Relaxed structures: Sc2Co3Al

One point defect at a time was put into Sc2Co3Al: Al vacancy; Co-on-Al antisite; B interstitial. The perfect cell has 24 atoms. Its lattice was held, and the atoms relaxed.

A neutral Al vacancy in Sc2Co3Al (R-3m), 24-atom cell, spin-polarized, relaxed in r2SCAN:
{"group": "R-3m", "cell": {"a": 10.072, "c": 11.438}, "sites": [["Al", "9e", 0, 0.5, 0], ["Co", "18g", 0, 0.2529, 0.5], ["Co", "18h", 0.0795, 0.159, 0.1618], ["Sc", "6c", 0, 0, 0.3761], ["Sc", "18h", 0.0023, 0.5011, 0.625]]}

A neutral Al vacancy in Sc2Co3Al (R-3m), 24-atom cell, spin-polarized, relaxed in PBEsol:
{"group": "R-3m", "cell": {"a": 10.0, "c": 11.407}, "sites": [["Al", "9e", 0, 0.5, 0], ["Co", "18g", 0, 0.2514, 0.5], ["Co", "18h", 0.0791, 0.1582, 0.1652], ["Sc", "6c", 0, 0, 0.3751], ["Sc", "18h", 0.0048, 0.5024, 0.6256]]}

A neutral Co-on-Al antisite in Sc2Co3Al (R-3m), 24-atom cell, spin-polarized, relaxed in r2SCAN:
{"group": "R-3m", "cell": {"a": 10.072, "c": 11.438}, "sites": [["Al", "9e", 0, 0.5, 0], ["Co", "3a", 0, 0, 0], ["Co", "18g", 0, 0.2504, 0.5], ["Co", "18h", 0.0826, 0.1653, 0.1635], ["Sc", "6c", 0, 0, 0.3731], ["Sc", "18h", 0.0051, 0.5025, 0.6249]]}

A neutral Co-on-Al antisite in Sc2Co3Al (R-3m), 24-atom cell, spin-polarized, relaxed in PBEsol:
{"group": "R-3m", "cell": {"a": 10.0, "c": 11.407}, "sites": [["Al", "9e", 0, 0.5, 0], ["Co", "3a", 0, 0, 0], ["Co", "18g", 0, 0.2496, 0.5], ["Co", "18h", 0.0816, 0.1632, 0.1643], ["Sc", "6c", 0, 0, 0.3734], ["Sc", "18h", 0.006, 0.503, 0.6256]]}

A neutral B interstitial in Sc2Co3Al (R-3m), 24-atom cell, relaxed in r2SCAN:
{"group": "R3m", "cell": {"a": 10.072, "c": 11.438}, "sites": [["Al", "3a", 0, 0, 0.0015], ["Al", "9b", 0.1681, 0.3363, 0.331], ["B", "3a", 0, 0, 0.7666], ["Co", "9b", 0.0869, 0.1739, 0.1611], ["Co", "9b", 0.1837, 0.0919, 0.8466], ["Co", "18c", 0.0796, 0.412, 0.1626], ["Sc", "3a", 0, 0, 0.3362], ["Sc", "3a", 0, 0, 0.5672], ["Sc", "9b", 0.0027, 0.5013, 0.629], ["Sc", "9b", 0.0131, 0.5065, 0.3783]]}

A neutral B interstitial in Sc2Co3Al (R-3m), 24-atom cell, relaxed in PBEsol:
{"group": "R3m", "cell": {"a": 10.0, "c": 11.407}, "sites": [["Al", "3a", 0, 0, 0.0027], ["Al", "9b", 0.169, 0.338, 0.3313], ["B", "3a", 0, 0, 0.7627], ["Co", "9b", 0.0868, 0.1736, 0.162], ["Co", "9b", 0.183, 0.0915, 0.8478], ["Co", "18c", 0.0795, 0.4118, 0.1623], ["Sc", "3a", 0, 0, 0.3374], ["Sc", "3a", 0, 0, 0.5654], ["Sc", "9b", 0.0027, 0.5014, 0.6281], ["Sc", "9b", 0.0138, 0.5069, 0.3786]]}
